Computed properties of FeIr3Ni3Ge (P4mm)

This crystal was built from FeCo3Ni3Ge (P4mm; itself made from Ni3Fe by substitution) by replacing Co by Ir.

Method
Structure relaxed by PBEsol in a DFT program. Also run on that structure: r2SCAN. Relaxed separately: the machine-learned potential MACE-MPA-0.

Computing times, on virtual CPUs of a shared Intel Xeon (Granite Rapids) server
Method | k-points | One run
PBEsol | 12×12×6 | 1.8 min on 6 CPUs
r2SCAN | 12×12×6 | 2.8 min on 6 CPUs
MACE-MPA-0 | n/a | under 1 s on 1 CPU
One run is the wall time to compute the 8-atom cell from scratch, at fixed geometry with those k-points, plus any analysis of its bands, orbitals and charges, which differs between methods.

The density of states is a broadened average over interpolated bands, and can be 20% or more from the value at the Fermi level itself. Bulk FeIr3Ni3Ge was computed with parallel spins. At its relaxed geometry under PBEsol, the lower of two antiparallel starts ends about 20 meV per magnetic atom lower, so the moment, gap and stability given are not the ground state's.

Structure
The crystal is tetragonal (P4mm). Its primitive cell in fractional coordinates:
a, b, c = 3.742, 3.742, 7.06 Å; α, β, γ = 90°, 90°, 90°
Fe 0 0 0.4944
Ir 0.5 0 0.7512
Ir 0 0.5 0.7512
Ir 0.5 0.5 0.4858
Ni 0.5 0.5 0.011
Ni 0.5 0 0.2449
Ni 0 0.5 0.2449
Ge 0 0 0.0165

Properties
Property | PBEsol | MACE-MPA-0 | r2SCAN
Formation energy (eV/atom) | −0.095 | −0.072 | n/a
Spin moment per atom (μB) | 0.42 | n/a | 0.63
Volume per atom (Å³) | 12.35 | 12.97 | n/a
Bulk modulus (GPa) | n/a | 229 | n/a
Density of states at E_F (states/eV per atom) | 1.03 | n/a | 0.76

It has no band gap in PBEsol, and the states at the Fermi level are mainly Ir d and Ni d.

Stability
At 0 K, MACE-MPA-0 finds no imaginary vibration in a supercell of 32 atoms.